Computed properties of MoW2Al3O12 (C2/m)

MoW2Al3O12 was modelled from WAlO4 (Cmmm) by replacing 33.3% of the W by Mo in an ordered pattern.

r2SCAN: meta-GGA DFT (VASP), gave the structure
CHGNet 0.3.0: machine-learned potential, relaxed for itself

Computing times, on virtual CPUs of a shared Intel Xeon server
Method | k-points | One run
r2SCAN (VASP) | 6×6×5 | not given
r2SCAN (GPAW) | 6×6×5 | 8.7 min on 8 CPUs
rMS-RPBEl (VASP) | 6×6×5 | not given
SCAN (VASP) | 6×6×5 | not given
CHGNet 0.3.0 | n/a | 1 s on 1 CPU
PBEsol+DMFT (w2dynamics) | 6×6×6 | not given
One run is the wall time to compute the 18-atom cell from scratch, at fixed geometry with those k-points, plus any analysis of its bands, orbitals and charges, which differs between methods. DMFT's k-points and times are for primitive cells, which can have fewer atoms, and one run covers its bands and all the iterations of its loop.

A machine-learned potential finds that this structure, once disturbed, distorts and gains at least 6 meV per atom. The density of states is a broadened average over interpolated bands, and can be 20% or more from the value at the Fermi level itself.

The crystal is monoclinic (C2/m). Its primitive cell in extended XYZ format, in Å:
18
Lattice="3.1706 -3.3377 2.831 3.1706 3.3377 2.831 -6.3434 0 2.8333" pbc="T T T"
O 1.24 0 1.436
O 1.249 0 4.208
O 1.242 0 7.102
O -1.242 0 4.228
O -1.246 0 7.057
O -1.25 0 1.455
O 0.004 1.869 5.616
O 3.165 -1.469 2.879
O -0.001 2.06 2.832
O 0.004 -1.869 5.616
O 3.165 1.469 2.879
O -0.001 -2.06 2.832
Al -0.024 0 0.013
Al -0.001 0 2.832
Al 0.023 0 5.65
Mo -3.172 0 4.248
W 3.182 0 4.109
W -3.184 0 1.554

Property | Method and value
Formation energy (eV/atom) | r2SCAN gives −2.691
Volume per atom (Å³) | r2SCAN gives 9.99, CHGNet 0.3.0 gives 10.64
Bulk modulus (GPa) | CHGNet 0.3.0 gives 165
Density of states within 0.4 eV of E_F (states/eV per atom) | r2SCAN gives 0.17

It has no band gap in r2SCAN, and the states at the Fermi level are mainly Mo d, O p and W d. The hybrid HSE06 in the program VASP has no result, as it failed a test of convergence. Dynamical mean-field theory (PBEsol+DMFT in w2dynamics; U = 3.7 eV and J = 0.53 eV on Mo d; a static U of 8 eV on O p) describes the paramagnet at 600 K. Such results depend on U and J, and some true Mott insulators stay metals. The paramagnet is a bad metal, in which d electrons of Mo scatter too strongly to form quasiparticles, so it has no mass enhancement. It has no large unscreened d moment.

At 0 K, CHGNet 0.3.0 finds no imaginary vibration in a supercell of 72 atoms.